Relaxed structures: SnPtS4

In a sheet of SnPtS4, a fraction x of the Pt atoms was replaced by Zr. Every composition used one cell of 12 atoms with 2 of these sites, and the atoms and the in-plane lattice relaxed.

A sheet of Sn2ZrPtS8, relaxed in PBEsol (VASP):
12
Lattice="6.2906 3.5645 0 -6.2906 3.5645 0 0 0 15.8543" pbc="T T F"
S -4.255 3.564 6.418
S -1.018 1.91 6.503
S -1.018 5.219 6.503
S 1.942 3.564 6.564
Zr 0 0 7.927
Sn -3.145 1.782 7.927
Sn 3.145 1.782 7.927
Pt 0 3.564 7.927
S -1.942 3.564 9.291
S 1.018 1.91 9.352
S 4.255 3.564 9.436
S 1.018 5.219 9.352
